Relaxed structures: WMoCo6

In WMoCo6 at 20 GPa, every Mo atom was replaced by Nb or Ta. Each began in the structure of WMoCo6, and the atoms and the lattice relaxed at 20 GPa within its symmetry.

WNbCo6 (P-6m2), at 20 GPa, relaxed in PBE (VASP):
{"group": "P-6m2", "cell": {"a": 5.015, "c": 4.027}, "sites": [["Co", "3j", 0.1746, 0.3493, 0], ["Co", "3k", 0.0113, 0.5057, 0.5], ["Nb", "1b", 0, 0, 0.5], ["W", "1e", "2/3", "1/3", 0]]}

WTaCo6 (P-6m2), at 20 GPa, relaxed in PBE (VASP):
{"group": "P-6m2", "cell": {"a": 5.019, "c": 4.032}, "sites": [["Co", "3j", 0.175, 0.35, 0], ["Co", "3k", 0.011, 0.5055, 0.5], ["Ta", "1b", 0, 0, 0.5], ["W", "1e", "2/3", "1/3", 0]]}
